Relaxed structures: Ti12Cu3Ni

In Ti12Cu3Ni, every Ti atom was replaced by V, Zr or Ta. Each began in the structure of Ti12Cu3Ni, and the atoms and the lattice relaxed within its symmetry.

Ti12Cu3Ni (I4/mmm), relaxed in HSE12s:
{"group": "I4/mmm", "cell": {"a": 5.772, "c": 15.024}, "sites": [["Cu", "2b", 0, 0, 0.5], ["Cu", "4c", 0, 0.5, 0], ["Ni", "2a", 0, 0, 0], ["Ti", "4d", 0, 0.5, 0.25], ["Ti", "4e", 0, 0, 0.252], ["Ti", "16m", 0.2466, 0.2466, 0.1169]]}

V12Cu3Ni (I4/mmm), unstable to distortion according to a learned potential, relaxed in PBEsol:
{"group": "I4/mmm", "cell": {"a": 4.918, "c": 16.49}, "sites": [["Cu", "2b", 0, 0, 0.5], ["Cu", "4c", 0, 0.5, 0], ["Ni", "2a", 0, 0, 0], ["V", "4d", 0, 0.5, 0.25], ["V", "4e", 0, 0, 0.2503], ["V", "16m", 0.2487, 0.2487, 0.1198]]}

V12Cu3Ni (I4/mmm), unstable to distortion according to a learned potential, relaxed in r2SCAN+rVV10:
{"group": "I4/mmm", "cell": {"a": 4.938, "c": 16.534}, "sites": [["Cu", "2b", 0, 0, 0.5], ["Cu", "4c", 0, 0.5, 0], ["Ni", "2a", 0, 0, 0], ["V", "4d", 0, 0.5, 0.25], ["V", "4e", 0, 0, 0.2504], ["V", "16m", 0.2488, 0.2488, 0.1194]]}

V12Cu3Ni (I4/mmm), unstable to distortion according to a learned potential, relaxed in HSE06:
{"group": "I4/mmm", "cell": {"a": 4.925, "c": 16.655}, "sites": [["Cu", "2b", 0, 0, 0.5], ["Cu", "4c", 0, 0.5, 0], ["Ni", "2a", 0, 0, 0], ["V", "4d", 0, 0.5, 0.25], ["V", "4e", 0, 0, 0.2506], ["V", "16m", 0.2488, 0.2488, 0.121]]}

V12Cu3Ni (I4/mmm), unstable to distortion according to a learned potential, relaxed in HSE12s:
{"group": "I4/mmm", "cell": {"a": 4.902, "c": 16.795}, "sites": [["Cu", "2b", 0, 0, 0.5], ["Cu", "4c", 0, 0.5, 0], ["Ni", "2a", 0, 0, 0], ["V", "4d", 0, 0.5, 0.25], ["V", "4e", 0, 0, 0.2508], ["V", "16m", 0.2486, 0.2486, 0.1214]]}

Zr12Cu3Ni (I4/mmm), relaxed in PBEsol:
{"group": "I4/mmm", "cell": {"a": 6.317, "c": 15.539}, "sites": [["Cu", "2b", 0, 0, 0.5], ["Cu", "4c", 0, 0.5, 0], ["Ni", "2a", 0, 0, 0], ["Zr", "4d", 0, 0.5, 0.25], ["Zr", "4e", 0, 0, 0.2518], ["Zr", "16m", 0.2478, 0.2478, 0.1088]]}

Zr12Cu3Ni (I4/mmm), relaxed in r2SCAN+rVV10:
{"group": "I4/mmm", "cell": {"a": 6.371, "c": 15.68}, "sites": [["Cu", "2b", 0, 0, 0.5], ["Cu", "4c", 0, 0.5, 0], ["Ni", "2a", 0, 0, 0], ["Zr", "4d", 0, 0.5, 0.25], ["Zr", "4e", 0, 0, 0.2517], ["Zr", "16m", 0.2477, 0.2477, 0.1082]]}

Zr12Cu3Ni (I4/mmm), relaxed in HSE06:
{"group": "I4/mmm", "cell": {"a": 6.383, "c": 15.836}, "sites": [["Cu", "2b", 0, 0, 0.5], ["Cu", "4c", 0, 0.5, 0], ["Ni", "2a", 0, 0, 0], ["Zr", "4d", 0, 0.5, 0.25], ["Zr", "4e", 0, 0, 0.252], ["Zr", "16m", 0.2471, 0.2471, 0.1094]]}

Zr12Cu3Ni (I4/mmm), relaxed in HSE12s:
{"group": "I4/mmm", "cell": {"a": 6.396, "c": 15.858}, "sites": [["Cu", "2b", 0, 0, 0.5], ["Cu", "4c", 0, 0.5, 0], ["Ni", "2a", 0, 0, 0], ["Zr", "4d", 0, 0.5, 0.25], ["Zr", "4e", 0, 0, 0.252], ["Zr", "16m", 0.2469, 0.2469, 0.1095]]}

Ta12Cu3Ni (I4/mmm), unstable to distortion according to a learned potential, relaxed in PBEsol:
{"group": "I4/mmm", "cell": {"a": 5.503, "c": 17.049}, "sites": [["Cu", "2b", 0, 0, 0.5], ["Cu", "4c", 0, 0.5, 0], ["Ni", "2a", 0, 0, 0], ["Ta", "4d", 0, 0.5, 0.25], ["Ta", "4e", 0, 0, 0.2502], ["Ta", "16m", 0.2488, 0.2488, 0.112]]}

Ta12Cu3Ni (I4/mmm), unstable to distortion according to a learned potential, relaxed in r2SCAN+rVV10:
{"group": "I4/mmm", "cell": {"a": 5.52, "c": 17.091}, "sites": [["Cu", "2b", 0, 0, 0.5], ["Cu", "4c", 0, 0.5, 0], ["Ni", "2a", 0, 0, 0], ["Ta", "4d", 0, 0.5, 0.25], ["Ta", "4e", 0, 0, 0.2503], ["Ta", "16m", 0.2488, 0.2488, 0.1118]]}

Ta12Cu3Ni (I4/mmm), unstable to distortion according to a learned potential, relaxed in HSE06:
{"group": "I4/mmm", "cell": {"a": 5.539, "c": 17.231}, "sites": [["Cu", "2b", 0, 0, 0.5], ["Cu", "4c", 0, 0.5, 0], ["Ni", "2a", 0, 0, 0], ["Ta", "4d", 0, 0.5, 0.25], ["Ta", "4e", 0, 0, 0.2502], ["Ta", "16m", 0.2486, 0.2486, 0.1128]]}

Ta12Cu3Ni (I4/mmm), unstable to distortion according to a learned potential, relaxed in HSE12s:
{"group": "I4/mmm", "cell": {"a": 5.54, "c": 17.244}, "sites": [["Cu", "2b", 0, 0, 0.5], ["Cu", "4c", 0, 0.5, 0], ["Ni", "2a", 0, 0, 0], ["Ta", "4d", 0, 0.5, 0.25], ["Ta", "4e", 0, 0, 0.2502], ["Ta", "16m", 0.2486, 0.2486, 0.113]]}

V12Cu3Ni (I4/mmm), held on the lattice of Ti12Cu3Ni, relaxed in r2SCAN:
{"group": "I4/mmm", "cell": {"a": 5.787, "c": 14.864}, "sites": [["Cu", "2b", 0, 0, 0.5], ["Cu", "4c", 0, 0.5, 0], ["Ni", "2a", 0, 0, 0], ["V", "4d", 0, 0.5, 0.25], ["V", "4e", 0, 0, 0.2594], ["V", "16m", 0.2413, 0.2413, 0.1353]]}

V12Cu3Ni (I4/mmm), held on the lattice of Ti12Cu3Ni, relaxed in PBEsol:
{"group": "I4/mmm", "cell": {"a": 5.737, "c": 14.687}, "sites": [["Cu", "2b", 0, 0, 0.5], ["Cu", "4c", 0, 0.5, 0], ["Ni", "2a", 0, 0, 0], ["V", "4d", 0, 0.5, 0.25], ["V", "4e", 0, 0, 0.2601], ["V", "16m", 0.2407, 0.2407, 0.1364]]}

V12Cu3Ni (I4/mmm), held on the lattice of Ti12Cu3Ni, relaxed in r2SCAN+rVV10:
{"group": "I4/mmm", "cell": {"a": 5.771, "c": 14.817}, "sites": [["Cu", "2b", 0, 0, 0.5], ["Cu", "4c", 0, 0.5, 0], ["Ni", "2a", 0, 0, 0], ["V", "4d", 0, 0.5, 0.25], ["V", "4e", 0, 0, 0.2582], ["V", "16m", 0.242, 0.242, 0.134]]}

V12Cu3Ni (I4/mmm), held on the lattice of Ti12Cu3Ni, relaxed in HSE06:
{"group": "I4/mmm", "cell": {"a": 5.765, "c": 15.029}, "sites": [["Cu", "2b", 0, 0, 0.5], ["Cu", "4c", 0, 0.5, 0], ["Ni", "2a", 0, 0, 0], ["V", "4d", 0, 0.5, 0.25], ["V", "4e", 0, 0, 0.2651], ["V", "16m", 0.2344, 0.2344, 0.1431]]}

V12Cu3Ni (I4/mmm), held on the lattice of Ti12Cu3Ni, relaxed in HSE12s:
{"group": "I4/mmm", "cell": {"a": 5.775, "c": 15.008}, "sites": [["Cu", "2b", 0, 0, 0.5], ["Cu", "4c", 0, 0.5, 0], ["Ni", "2a", 0, 0, 0], ["V", "4d", 0, 0.5, 0.25], ["V", "4e", 0, 0, 0.2462], ["V", "16m", 0.2287, 0.2287, 0.1418]]}
